Computed properties of YInGe2O7 (C2)

This crystal was built from In2Si2O7 (C2/m) by replacing 50% of the In by Y in an ordered pattern, then replacing Si by Ge.

Method
The geometry is from PBE (VASP, 520 eV cutoff) under symmetry constraints. Single-point runs followed with the hybrid PBE0@PBE (GPAW). Values from the machine-learned potential MACE-MPA-0 follow a separate relaxation.

Computing times, on virtual CPUs of a shared server
Method | k-points | One run
PBE (VASP) | 5×5×6 | not given
PBE0@PBE (GPAW) | 3×3×3 | 2.8 min on 4 CPUs
MACE-MPA-0 | n/a | under 1 s on 1 CPU
One run is the wall time to compute the 11-atom cell from scratch, at fixed geometry with those k-points, plus any analysis of its bands, orbitals and charges, which differs between methods.

Structure
The crystal is monoclinic (C2). Its primitive cell in fractional coordinates:
a, b, c = 5.707, 5.707, 4.964 Å; α, β, γ = 97.03°, 97.03°, 105.29°
O 0.9038 0.5892 0.7938
O 0.4108 0.0962 0.2062
O 0.0594 0.3874 0.2151
O 0.6126 0.9406 0.7849
O 0.0523 0.9477 0.5
O 0.593 0.612 0.2735
O 0.388 0.407 0.7265
Ge 0.2269 0.2272 0.4101
Ge 0.7728 0.7731 0.5899
Y 0.2967 0.7033 0
In 0.6838 0.3162 0

Y has 6 O at 2.24 to 2.40 Å; In has 6 O at 2.17 to 2.24 Å; Ge has 4 O at 1.77 to 1.78 Å.

Stability
At 0 K, MACE-MPA-0 finds no imaginary vibration in a supercell of 22 atoms.

Properties
Band gap (eV): PBE gives 2.74, PBE0@PBE gives 5.20
Formation energy (eV/atom): PBE gives −2.125, MACE-MPA-0 gives −2.275
Volume per atom (Å³): PBE gives 13.89, MACE-MPA-0 gives 13.90
Bulk modulus (GPa): MACE-MPA-0 gives 120
Harmonic-mean electron mass (m_e): PBE gives 0.342
Harmonic-mean hole mass (m_e): PBE gives 1.49

In PBE the gap is direct; the valence edge is mainly O p.